Mn4Fe3RuNi4Ga4 (P-43m)

This crystal was derived from MnRuNiGa (F-43m) by replacing 75% of the Ru by Fe in an ordered pattern.

The geometry is from PBEsol (VASP, 500 eV cutoff) under symmetry constraints. Values from the hybrid HSE06 (our DFT code) follow a separate relaxation.

Computing times, on virtual CPUs of a shared AMD EPYC server
Method | k-points | One run
PBEsol (VASP) | 6×6×6 | not given
r2SCAN (our DFT code) | 6×6×6 | 1.8 min on 2 CPUs
HSE06 (our DFT code) | 6×6×6 | 2.4 min on 16 CPUs
PBEsol+DMFT (w2dynamics) | 8×8×8 | not given
One run is the wall time to compute the 16-atom cell from scratch, at fixed geometry with those k-points, plus any analysis of its bands, orbitals and charges, which differs between methods. DMFT's k-points and times are for primitive cells, which can have fewer atoms, and one run covers its bands and all the iterations of its loop.

The formation energy's elemental references include antiferromagnetic fcc Mn. The orbital moments come from the runs for the magnetic anisotropy, which add spin-orbit coupling to each method's collinear density on a finer k-mesh than the one listed (in the first method, 8×8×8), with the spins along a cube axis. The element is Mn. Such a moment is a mean over its atoms, is positive along an atom's spin, and counts only what lies near the atom, in a way that differs between programs. In tests, PBEsol's were about right for Ni, but 25 to 40% below the measured ones for Fe and Co. HSE06 tends to make a metal's bands too wide and its moments too large, so a GGA is often nearer to measurement. The spins were started parallel, and another order may lie lower.

Property | Method and value
Formation energy (eV/atom) | PBEsol gives −0.193
Spin moment per atom (μB) | PBEsol gives 1.01, HSE06 gives 1.59
Volume per atom (Å³) | PBEsol gives 11.66
Orbital moment of the most magnetic element (μB) | PBEsol gives 0.019

It has no band gap in PBEsol, and the states at the Fermi level are mainly Fe d and Mn d. It has none in HSE06 either. Dynamical mean-field theory (PBEsol+DMFT in w2dynamics; U = 6.6 eV and J = 0.82 eV on Fe d; U = 6 eV and J = 0.76 eV on Mn d; U = 8.5 eV and J = 0.93 eV on Ni d; U = 4.7 eV and J = 0.62 eV on Ru d) describes the paramagnet at 600 K. Such results depend on U and J. The paramagnet is a bad metal, in which d electrons of Mn scatter too strongly to form quasiparticles, so it has no mass enhancement. It has unscreened d moments of up to 3.1 μB.

At 0 K, PBEsol in our DFT code finds no imaginary vibration at the zone centre.

The crystal is cubic (P-43m). Its primitive cell in fractional coordinates:
a, b, c = 5.714, 5.714, 5.714 Å; α, β, γ = 90°, 90°, 90°
Mn 0.0039 0.0039 0.9961
Mn 0.0039 0.4961 0.5039
Mn 0.4961 0.0039 0.5039
Mn 0.4961 0.4961 0.9961
Ni 0.75 0.75 0.75
Ni 0.75 0.25 0.25
Ni 0.25 0.75 0.25
Ni 0.25 0.25 0.75
Ga 0.4949 0.4949 0.5051
Ga 0.4949 0.0051 0.9949
Ga 0.0051 0.4949 0.9949
Ga 0.0051 0.0051 0.5051
Fe 0.25 0.25 0.25
Fe 0.25 0.75 0.75
Fe 0.75 0.25 0.75
Ru 0.75 0.75 0.25